Tetragonal LuRh2C2 from first principles

This crystal was derived from LuRh2Si2 (I4/mmm) by replacing Si by C.

We optimised the atoms and lattice with plane-wave PBEsol, keeping the symmetry. For comparison we relaxed it with the machine-learned potential PET-OMat-S.

Computing times, on virtual CPUs of a shared Intel Xeon (Granite Rapids) server
Method | k-points | One run
PBEsol | 10×10×10 | 42 s on 1 CPU
r2SCAN | 10×10×10 | 25 s on 1 CPU
PET-OMat-S | n/a | under 1 s on 1 CPU
One run is the wall time to compute the 5-atom cell from scratch, at fixed geometry with those k-points, plus any analysis of its bands, orbitals and charges, which differs between methods.

A machine-learned potential finds that this structure, once disturbed, distorts and gains at least 193 meV per atom. PBEsol: This metal's phonons change too much with the k-mesh or smearing to give. The formation energy's elemental references include diamond-cubic C. The plasma energy is the unscreened one, from the bands' slopes on the Fermi surface, which was sampled on a fine grid of its own, and not on the k-mesh. It is not the plasmon's energy, which is shifted by transitions between bands. Among metals that have been measured, Drude fits to optical data mostly come within 10% of such values for simple and noble metals. They are up to about 40% lower for transition metals and their compounds, and lower still for strongly correlated ones. The mean over directions is a root mean square, and can be far from the value in any one direction: here the values in the basal plane and along c differ by a factor of up to 1.5. The product ρλ of resistivity and mean free path follows from the Fermi surface alone, which was sampled on a fine grid of its own, and not on the k-mesh. It assumes one mean free path λ for all electrons, and gives neither ρ nor λ by itself. The smaller it is, the less resistivity a thin film's or wire's surfaces add. As a guide to real films it is rough: among metals that have been measured, fits to resistivity against thickness match it for some, and are larger for most, at times tenfold. The mean over directions is a harmonic one, and can be far from the value in any one direction: here the values in the basal plane and along c differ by a factor of up to 2.0.

The crystal is tetragonal (I4/mmm). Its primitive cell in extended XYZ format, in Å:
5
Lattice="-3.7052 0 0 0 3.7052 0 1.8526 -1.8526 -4.2189" pbc="T T T"
C 0 0 -3.494
C -1.853 1.853 -0.725
Rh -1.853 0 -2.109
Rh 0 1.853 -2.109
Lu 0 0 0

Property | PBEsol | PET-OMat-S
Formation energy (eV/atom) | −0.033 | −0.039
Volume per atom (Å³) | 11.58 | 12.01
Drude plasma energy (mean over directions), in eV | 5.32 | n/a
Resistivity times mean free path, ρλ (mean over directions), in 10⁻¹⁶ Ω m² | 9.0 | n/a

It has no band gap in PBEsol, and the states at the Fermi level are mainly Rh d.

At 0 K, PBEsol finds it unstable, with imaginary vibration at the zone centre (down to 62i cm⁻¹).